Relaxed structures: W2Mo2S7Te

One point defect at a time was put into W2Mo2S7Te: S vacancy (site 1 of 7); Mo vacancy (next to 3 S and 3 Te); W vacancy (site 1 of 2). The perfect cell has 36 atoms. Its lattice was held, and the atoms relaxed.

W2Mo2S7Te (P3m1), relaxed in r2SCAN+D3(BJ) (VASP):
{"group": "P3m1", "cell": {"a": 3.209, "c": 25.196}, "sites": [["Mo", "1b", "1/3", "2/3", 0.1133], ["Mo", "1b", "1/3", "2/3", 0.627], ["S", "1b", "1/3", "2/3", 0.3216], ["S", "1b", "1/3", "2/3", 0.4444], ["S", "1b", "1/3", "2/3", 0.8095], ["S", "1b", "1/3", "2/3", 0.9323], ["S", "1c", "2/3", "1/3", 0.0533], ["S", "1c", "2/3", "1/3", 0.5658], ["S", "1c", "2/3", "1/3", 0.6882], ["Te", "1c", "2/3", "1/3", 0.1908], ["W", "1c", "2/3", "1/3", 0.383], ["W", "1c", "2/3", "1/3", 0.8709]]}

A neutral S vacancy (site 1 of 7) in W2Mo2S7Te (P3m1), 36-atom cell, relaxed in r2SCAN+D3(BJ) (VASP):
{"group": "P31m", "cell": {"a": 5.558, "c": 25.196}, "sites": [["Mo", "3c", 0, 0.6631, 0.6275], ["Mo", "3c", 0, 0.6667, 0.1129], ["S", "1a", 0, 0, 0.0529], ["S", "1a", 0, 0, 0.5696], ["S", "2b", "1/3", "2/3", 0.0529], ["S", "2b", "1/3", "2/3", 0.5658], ["S", "2b", "1/3", "2/3", 0.6887], ["S", "3c", 0, 0.6666, 0.3216], ["S", "3c", 0, 0.6666, 0.9318], ["S", "3c", 0, 0.6669, 0.8089], ["S", "3c", 0, 0.667, 0.4445], ["Te", "1a", 0, 0, 0.1904], ["Te", "2b", "1/3", "2/3", 0.1904], ["W", "1a", 0, 0, 0.383], ["W", "1a", 0, 0, 0.8704], ["W", "2b", "1/3", "2/3", 0.383], ["W", "2b", "1/3", "2/3", 0.8703]]}

A neutral S vacancy (site 1 of 7) in W2Mo2S7Te (P3m1), 36-atom cell, relaxed in PBE+D3(BJ) (GPAW):
{"group": "P31m", "cell": {"a": 5.523, "c": 24.615}, "sites": [["Mo", "3c", 0, 0.6637, 0.6272], ["Mo", "3c", 0, 0.6667, 0.1135], ["S", "1a", 0, 0, 0.0517], ["S", "1a", 0, 0, 0.567], ["S", "2b", "1/3", "2/3", 0.0517], ["S", "2b", "1/3", "2/3", 0.5637], ["S", "2b", "1/3", "2/3", 0.6903], ["S", "3c", 0, 0.6665, 0.3184], ["S", "3c", 0, 0.6667, 0.9346], ["S", "3c", 0, 0.6668, 0.8076], ["S", "3c", 0, 0.667, 0.4455], ["Te", "1a", 0, 0, 0.1934], ["Te", "2b", "1/3", "2/3", 0.1934], ["W", "1a", 0, 0, 0.3819], ["W", "1a", 0, 0, 0.8711], ["W", "2b", "1/3", "2/3", 0.382], ["W", "2b", "1/3", "2/3", 0.8711]]}

A neutral Mo vacancy (next to 3 S and 3 Te) in W2Mo2S7Te (P3m1), 36-atom cell, spin-polarized, relaxed in r2SCAN+D3(BJ) (VASP):
{"group": "P31m", "cell": {"a": 5.558, "c": 25.196}, "sites": [["Mo", "1a", 0, 0, 0.6281], ["Mo", "2b", "1/3", "2/3", 0.105], ["Mo", "2b", "1/3", "2/3", 0.6281], ["S", "1a", 0, 0, 0.3231], ["S", "1a", 0, 0, 0.446], ["S", "1a", 0, 0, 0.8102], ["S", "1a", 0, 0, 0.9329], ["S", "2b", "1/3", "2/3", 0.3232], ["S", "2b", "1/3", "2/3", 0.4461], ["S", "2b", "1/3", "2/3", 0.8102], ["S", "2b", "1/3", "2/3", 0.933], ["S", "3c", 0, 0.3333, 0.567], ["S", "3c", 0, 0.3333, 0.6893], ["S", "3c", 0, 0.3351, 0.0506], ["Te", "3c", 0, 0.3265, 0.1884], ["W", "3c", 0, 0.3335, 0.3846], ["W", "3c", 0, 0.3335, 0.8716]]}

A neutral Mo vacancy (next to 3 S and 3 Te) in W2Mo2S7Te (P3m1), 36-atom cell, spin-polarized, relaxed in PBE+D3(BJ) (GPAW):
{"group": "P31m", "cell": {"a": 5.523, "c": 24.615}, "sites": [["Mo", "1a", 0, 0, 0.6279], ["Mo", "2b", "1/3", "2/3", 0.1057], ["Mo", "2b", "1/3", "2/3", 0.6279], ["S", "1a", 0, 0, 0.3205], ["S", "1a", 0, 0, 0.4475], ["S", "1a", 0, 0, 0.8081], ["S", "1a", 0, 0, 0.9347], ["S", "2b", "1/3", "2/3", 0.3206], ["S", "2b", "1/3", "2/3", 0.4476], ["S", "2b", "1/3", "2/3", 0.8081], ["S", "2b", "1/3", "2/3", 0.9352], ["S", "3c", 0, 0.3243, 0.0503], ["S", "3c", 0, 0.3333, 0.5648], ["S", "3c", 0, 0.3333, 0.6909], ["Te", "3c", 0, 0.3248, 0.1908], ["W", "3c", 0, 0.3335, 0.3841], ["W", "3c", 0, 0.3336, 0.8716]]}

A neutral W vacancy (site 1 of 2) in W2Mo2S7Te (P3m1), 36-atom cell, relaxed in r2SCAN+D3(BJ) (VASP):
35
Lattice="4.8136 2.7791 0 0 -5.5582 0 0 0 -25.1963" pbc="T T T"
S 0.064 -1.781 -23.459
S 3.107 -1.828 -23.459
S 1.626 0.831 -23.459
W 3.203 -3.705 -22.267
W 1.599 -0.926 -21.636
S 3.18 -1.946 -20.443
S 1.691 0.952 -20.443
S 4.739 0.994 -20.443
S 3.203 -3.705 -17.36
S 1.599 -0.926 -17.367
S 4.808 -0.926 -17.366
Mo 1.599 -4.632 -15.821
Mo 3.203 -1.852 -15.821
Mo 4.808 0.927 -15.821
S 3.203 -3.705 -14.28
S 1.599 -0.926 -14.281
S 4.808 -0.926 -14.281
S 1.599 -4.632 -11.198
S 3.203 -1.853 -11.198
S 4.808 0.926 -11.198
W 3.203 -3.705 -9.65
W 1.599 -0.926 -9.65
W 4.808 -0.926 -9.65
S 1.599 -4.632 -8.101
S 3.203 -1.853 -8.101
S 4.808 0.927 -8.101
Te 3.203 -3.705 -4.785
Te 1.599 -0.926 -4.784
Te 4.808 -0.926 -4.785
Mo 1.599 -4.631 -2.83
Mo 3.205 -1.853 -2.83
Mo 4.807 0.926 -2.83
S 3.203 -3.705 -1.318
S 1.599 -0.926 -1.324
S 4.808 -0.926 -1.315

A neutral W vacancy (site 1 of 2) in W2Mo2S7Te (P3m1), 36-atom cell, relaxed in PBE+D3(BJ) (GPAW):
35
Lattice="4.783 2.7615 0 0 -5.523 0 0 0 -24.6149" pbc="T T T"
S 0.069 -1.796 -22.971
S 3.107 -1.799 -22.971
S 1.591 0.834 -22.971
W 3.183 -3.682 -21.76
W 1.589 -0.92 -21.153
S 1.66 -4.559 -19.941
S 3.186 -1.924 -19.941
S 4.704 0.96 -19.941
S 3.183 -3.682 -16.998
S 1.589 -0.92 -17.005
S 4.778 -0.92 -17.004
Mo 1.589 -4.603 -15.447
Mo 3.183 -1.841 -15.447
Mo 4.778 0.921 -15.447
S 3.183 -3.682 -13.895
S 1.589 -0.92 -13.895
S 4.778 -0.92 -13.896
S 1.589 -4.602 -10.967
S 3.183 -1.841 -10.967
S 4.778 0.921 -10.967
W 3.183 -3.682 -9.403
W 1.589 -0.92 -9.402
W 4.778 -0.92 -9.402
S 1.589 -4.602 -7.838
S 3.183 -1.841 -7.838
S 4.778 0.921 -7.838
Te 3.183 -3.682 -4.751
Te 4.778 -0.92 -4.751
Te 1.589 -0.92 -4.75
Mo 1.588 -4.602 -2.784
Mo 3.184 -1.841 -2.784
Mo 4.777 0.92 -2.784
S 3.183 -3.682 -1.261
S 1.589 -0.92 -1.267
S 4.778 -0.92 -1.258
